Relaxed structures: MgPt

In MgPt, every Mg atom was replaced by Li, Al or Ca. Each began in the structure of MgPt, and the atoms and the lattice relaxed within its symmetry.

LiPt (P213), relaxed in r2SCAN (VASP):
{"group": "P2_13", "cell": {"a": 4.732}, "sites": [["Li", "4a", 0.1527, 0.3473, 0.6527], ["Pt", "4a", 0.1414, 0.1414, 0.1414]]}

LiPt (P213), relaxed in PBEsol (VASP):
{"group": "P2_13", "cell": {"a": 4.698}, "sites": [["Li", "4a", 0.1525, 0.3475, 0.6525], ["Pt", "4a", 0.1421, 0.1421, 0.1421]]}

CaPt (P213), unstable to distortion according to a learned potential, relaxed in PBEsol (VASP):
{"group": "P2_13", "cell": {"a": 5.508}, "sites": [["Ca", "4a", 0.1627, 0.3373, 0.6627], ["Pt", "4a", 0.1574, 0.1574, 0.1574]]}

AlPt (P213), held on the lattice of MgPt, relaxed in r2SCAN (VASP):
{"group": "P2_13", "cell": {"a": 5.039}, "sites": [["Al", "4a", 0.1573, 0.3427, 0.6573], ["Pt", "4a", 0.1561, 0.1561, 0.1561]]}
